Relaxed structures: NbSiC2

One point defect at a time was put into NbSiC2: Si vacancy; Nb interstitial. The perfect cell has 32 atoms. Its lattice was held, and the atoms relaxed.

A neutral Si vacancy in NbSiC2 (P63mc), 32-atom cell, relaxed in PBEsol (VASP):
{"group": "P3m1", "cell": {"a": 6.369, "c": 11.062}, "sites": [["C", "1a", 0, 0, 0.0124], ["C", "1a", 0, 0, 0.4942], ["C", "1b", "1/3", "2/3", 0.7423], ["C", "1c", "2/3", "1/3", 0.2371], ["C", "3d", 0.0017, 0.5008, 0.0132], ["C", "3d", 0.1666, 0.3332, 0.2379], ["C", "3d", 0.3598, 0.1799, 0.7489], ["C", "3d", 0.5023, 0.0047, 0.5176], ["Nb", "1b", "1/3", "2/3", 0.9355], ["Nb", "1c", "2/3", "1/3", 0.4337], ["Nb", "3d", 0.1685, 0.337, 0.4339], ["Nb", "3d", 0.3341, 0.1671, 0.9275], ["Si", "1a", 0, 0, 0.1858], ["Si", "3d", 0.0006, 0.5003, 0.1878], ["Si", "3d", 0.5006, 0.0011, 0.6925]]}

A neutral Nb interstitial in NbSiC2 (P63mc), 32-atom cell, relaxed in PBEsol (VASP):
33
Lattice="6.3687 0 0 -3.1843 5.5154 0 0 0 11.0622" pbc="T T T"
C 1.593 2.533 0.12
C -0.012 5.355 0.071
C 3.166 5.294 0.192
C 4.766 2.532 0.33
Si 1.559 2.475 2.015
Si -0.031 5.235 1.965
Si 3.072 5.15 2.048
Si 4.74 2.426 2.155
C 3.101 1.533 2.615
C -1.543 4.277 2.649
C -0.008 1.525 2.672
C 1.48 4.299 2.704
Nb 1.226 0.266 4.171
Nb 0.095 3.153 4.422
Nb 3.053 1.899 4.769
Nb 1.86 5.229 4.77
C 4.992 1.914 5.423
C -0.344 5.297 5.578
C -0.097 1.342 5.655
C 2.017 3.41 5.739
Nb -2.1 3.876 6.198
Si 0.111 0.45 7.365
Si 3.198 0 7.486
Si 1.728 2.921 7.57
C 4.812 0.788 8.128
C 1.741 1.09 8.106
C 0.067 3.712 8.124
C 3.354 3.752 8.197
Si -1.481 2.638 8.374
Nb 1.563 0.749 10.222
Nb 4.826 0.791 10.315
Nb 3.273 3.473 10.305
Nb -0.051 3.461 10.366
